Relaxed structures: HfN

A uniaxial stress strained HfN along [110]. Positive strain is tensile. The atoms and the rest of the lattice relaxed, so that the only stress is the imposed one.

HfN (Fm-3m), -0.8% uniaxial strain along [110], relaxed in PBEsol (our DFT code):
{"group": "Immm", "cell": {"a": 3.158, "b": 3.195, "c": 4.505}, "sites": [["Hf", "2a", 0, 0, 0], ["N", "2c", 0, 0, 0.5]]}

HfN (Fm-3m), -0.8% uniaxial strain along [110], relaxed in PBE (VASP):
{"group": "Immm", "cell": {"a": 3.181, "b": 3.218, "c": 4.538}, "sites": [["Hf", "2a", 0, 0, 0], ["N", "2c", 0, 0, 0.5]]}

HfN (Fm-3m), -0.8% uniaxial strain along [110], relaxed in r2SCAN (our DFT code):
{"group": "Immm", "cell": {"a": 3.174, "b": 3.211, "c": 4.529}, "sites": [["Hf", "2a", 0, 0, 0], ["N", "2c", 0, 0, 0.5]]}

HfN (Fm-3m), +0.8% uniaxial strain along [110], relaxed in PBEsol (our DFT code):
{"group": "Immm", "cell": {"a": 3.172, "b": 3.208, "c": 4.498}, "sites": [["Hf", "2a", 0, 0, 0], ["N", "2c", 0, 0, 0.5]]}

HfN (Fm-3m), +0.8% uniaxial strain along [110], relaxed in PBE (VASP):
{"group": "Immm", "cell": {"a": 3.195, "b": 3.232, "c": 4.53}, "sites": [["Hf", "2a", 0, 0, 0], ["N", "2c", 0, 0, 0.5]]}

HfN (Fm-3m), +0.8% uniaxial strain along [110], relaxed in r2SCAN (our DFT code):
{"group": "Immm", "cell": {"a": 3.189, "b": 3.225, "c": 4.521}, "sites": [["Hf", "2a", 0, 0, 0], ["N", "2c", 0, 0, 0.5]]}

HfN (Fm-3m), +1.6% uniaxial strain along [110], relaxed in PBEsol (our DFT code):
{"group": "Immm", "cell": {"a": 3.16, "b": 3.234, "c": 4.494}, "sites": [["Hf", "2a", 0, 0, 0], ["N", "2c", 0, 0, 0.5]]}

HfN (Fm-3m), +1.6% uniaxial strain along [110], relaxed in PBE (VASP):
{"group": "Immm", "cell": {"a": 3.183, "b": 3.257, "c": 4.526}, "sites": [["Hf", "2a", 0, 0, 0], ["N", "2c", 0, 0, 0.5]]}

HfN (Fm-3m), +1.6% uniaxial strain along [110], relaxed in r2SCAN (our DFT code):
{"group": "Immm", "cell": {"a": 3.178, "b": 3.251, "c": 4.517}, "sites": [["Hf", "2a", 0, 0, 0], ["N", "2c", 0, 0, 0.5]]}

HfN (Fm-3m), +1.6% uniaxial strain along [110], other dimensions held, relaxed in PBEsol (our DFT code):
{"group": "Immm", "cell": {"a": 3.183, "b": 3.234, "c": 4.501}, "sites": [["Hf", "2a", 0, 0, 0], ["N", "2c", 0, 0, 0.5]]}

HfN (Fm-3m), +1.6% uniaxial strain along [110], other dimensions held, relaxed in PBE (VASP):
{"group": "Immm", "cell": {"a": 3.206, "b": 3.257, "c": 4.534}, "sites": [["Hf", "2a", 0, 0, 0], ["N", "2c", 0, 0, 0.5]]}

HfN (Fm-3m), +1.6% uniaxial strain along [110], other dimensions held, relaxed in r2SCAN (our DFT code):
{"group": "Immm", "cell": {"a": 3.2, "b": 3.251, "c": 4.525}, "sites": [["Hf", "2a", 0, 0, 0], ["N", "2c", 0, 0, 0.5]]}
